Tetragonal CaHfGa from first principles

This crystal was derived from CaScGa (P4/nmm) by replacing Sc by Hf.

Method
The DFT code relaxed the cell in PBEsol, with the DFT code's soft PAW datasets, plane waves to 420 eV, Gaussian smearing of 0.1 eV. A copy was also relaxed with the hybrid HSE06.

Computing times, on virtual CPUs of a shared AMD EPYC server
Method | k-points | One run
PBEsol | 9×9×6 | 32 s on 1 CPU
r2SCAN | 9×9×6 | 62 s on 1 CPU
HSE06 | 7×7×5 | 48 s on 6 CPUs
HSE12s+SOC | 7×7×5 | 3.4 min on 16 CPUs
One run is the wall time to compute the 6-atom cell from scratch, at fixed geometry with those k-points, plus any analysis of its bands, orbitals and charges, which differs between methods.

The plasma energy is the unscreened one, from the bands' slopes on the Fermi surface, which was sampled on a fine grid of its own, and not on the k-mesh. It is not the plasmon's energy, which is shifted by transitions between bands. Among metals that have been measured, Drude fits to optical data mostly come within 10% of such values for simple and noble metals. They are up to about 40% lower for transition metals and their compounds, and lower still for strongly correlated ones. The mean over directions is a root mean square, and can be far from the value in any one direction: here the values in the basal plane and along c differ by a factor of up to 2.6. Spin-orbit coupling can matter with Hf: in tests on metals with 5d elements, it lowered the plasma energy by 5% typically and 17% at most. The resistivity is only the part that phonons cause in a perfect, ordered crystal, by the Boltzmann equation with harmonic phonons and no thermal expansion. In tests, half of 74 compounds measured 1.1 to 2 times r2SCAN's value, or 1.2 to 2.1 times PBEsol's, in part from their defects. A quarter measured more, carbides often several times as much, and a few about a third less than was computed. Spin-orbit coupling is left out, and can matter with Hf: in tests with Ta, W, Re, Ir and Pt, leaving it out put the resistivity 4 to 36% low. The mean over directions is the inverse of the mean conductivity, and is near a polycrystal's value. HSE06 tends to make a metal's bands too wide and its moments too large, so a GGA is often nearer to measurement.

Structure
The crystal is tetragonal (P4/nmm). Its primitive cell in extended XYZ format, in Å:
6
Lattice="4.4435 0 0 0 4.4435 0 0 0 7.3846" pbc="T T T"
Ca 2.222 0 2.594
Ca 0 2.222 4.791
Hf 0 0 0
Hf 2.222 2.222 0
Ga 2.222 0 5.717
Ga 0 2.222 1.668

Properties
Method | Formation energy (eV/atom) | Volume per atom (Å³) | Resistivity from phonons at 300 K (mean over directions), in μΩ cm | Drude plasma energy (mean over directions), in eV
PBEsol | −0.264 | 24.30 | 50.5 | 3.09
HSE06 | −0.263 | 25.79 | n/a | n/a

It has no band gap in PBEsol. It has none in HSE06 or HSE12s+SOC either.

Stability
At 0 K, PBEsol finds no imaginary vibration in a supercell of 108 atoms.